Relaxed structures: TiSi2

A uniaxial stress strained TiSi2 along [001]. Positive strain is tensile. The atoms and the rest of the lattice relaxed, so that the only stress is the imposed one.

TiSi2 (Fddd), -2% uniaxial strain along [001], relaxed in PBEsol (GPAW):
{"group": "Fddd", "origin": 2, "cell": {"a": 4.793, "b": 8.2, "c": 8.338}, "sites": [["Si", "16f", 0.125, 0.2894, 0.125], ["Ti", "8b", 0.125, 0.125, 0.625]]}

TiSi2 (Fddd), -1% uniaxial strain along [001], relaxed in PBEsol (GPAW):
{"group": "Fddd", "origin": 2, "cell": {"a": 4.78, "b": 8.196, "c": 8.423}, "sites": [["Si", "16f", 0.125, 0.2891, 0.125], ["Ti", "8b", 0.125, 0.125, 0.625]]}

TiSi2 (Fddd), +1% uniaxial strain along [001], relaxed in PBEsol (GPAW):
{"group": "Fddd", "origin": 2, "cell": {"a": 4.757, "b": 8.188, "c": 8.593}, "sites": [["Si", "16f", 0.125, 0.2884, 0.125], ["Ti", "8b", 0.125, 0.125, 0.625]]}

TiSi2 (Fddd), +2% uniaxial strain along [001], relaxed in PBEsol (GPAW):
{"group": "Fddd", "origin": 2, "cell": {"a": 4.746, "b": 8.184, "c": 8.678}, "sites": [["Si", "16f", 0.125, 0.2881, 0.125], ["Ti", "8b", 0.125, 0.125, 0.625]]}

TiSi2 (Fddd), +2% uniaxial strain along [001], other dimensions held, relaxed in PBEsol (GPAW):
{"group": "Fddd", "origin": 2, "cell": {"a": 4.768, "b": 8.192, "c": 8.678}, "sites": [["Si", "16f", 0.125, 0.2881, 0.125], ["Ti", "8b", 0.125, 0.125, 0.625]]}
